Trigonal Pb2ScNbO6 from first principles

Pb2ScNbO6 was derived from Sr2ScBiO6 (R-3) by replacing Bi by Nb, then replacing Sr by Pb.

Method
Our DFT code relaxed the cell in HSE06, with our DFT code's soft PAW datasets, plane waves to 420 eV, Gaussian smearing of 0.02 eV. A copy was also relaxed with r2SCAN (our DFT code) and the machine-learned potential SevenNet-l3i5.

Computing times, on virtual CPUs of a shared AMD EPYC server
Method | k-points | One run
HSE06 (our DFT code) | 6×6×6 | 32 s on 4 CPUs
r2SCAN (our DFT code) | 6×6×6 | 40 s on 1 CPU
mBJ (VASP) | 6×6×6 | not given
TPSSh (VASP) | 3×3×3 | not given
HSE06+BSE (VASP) | 5×5×5 | not given
SevenNet-l3i5 | n/a | under 1 s on 1 CPU
One run is the wall time to compute the 10-atom cell from scratch, at fixed geometry with those k-points, plus any analysis of its bands, orbitals and charges, which differs between methods. The time of a method with +BSE in its name includes its semilocal bands and screening, but not the run whose gap it borrows.

A machine-learned potential finds that this structure, once disturbed, distorts and gains at least 9 meV per atom. Spin-orbit coupling is left out of the properties listed below, though the crystal holds Pb.

Structure
The crystal is trigonal (R-3). Its primitive cell in extended XYZ format, in Å:
10
Lattice="2.8723 1.6583 4.6441 -2.8723 1.6583 4.6441 0 -3.3167 4.6441" pbc="T T T"
O -1.344 -1.117 8.142
O 1.344 1.117 5.79
O 1.64 -0.606 8.142
O -1.64 0.606 5.79
O -0.296 1.723 8.142
O 0.296 -1.723 5.79
Sc 0 0 6.966
Pb 0 0 3.432
Pb 0 0 10.5
Nb 0 0 0

Stability
At 0 K, HSE06 finds it unstable, with imaginary vibration at the zone centre (down to 83i cm⁻¹).

Properties
Property | HSE06 | r2SCAN | SevenNet-l3i5
Band gap (eV) | 3.63 | 2.83 | n/a
Formation energy (eV/atom) | −2.338 | −2.520 | −2.253
Volume per atom (Å³) | 13.27 | 13.35 | 13.78
Harmonic-mean electron mass (m_e) | n/a | 0.796 | n/a
Harmonic-mean hole mass (m_e) | n/a | 0.67 | n/a
Highest TO phonon at Γ (cm⁻¹) | 813 | 796 | 747

In HSE06 the gap is indirect. Excitons were added by the Bethe-Salpeter equation (HSE06+BSE, in VASP), on r2SCAN bands moved rigidly to the gap of HSE06. The equation's k-mesh and limited bands can put its refractive index 5% off, or 10% near the absorption edge. HSE06's gap is often 1 to 3 eV too narrow in a wide-gap crystal, and about 1 eV in a thin film, which puts the excitons too low by as much, and an index up to 15% too high. In HSE06+BSE, the mean refractive index at 589 nm is 2.67.

Experiment
A sample of this composition has been made, with a cell that fits Pm-3m (Caranoni et al., 1993).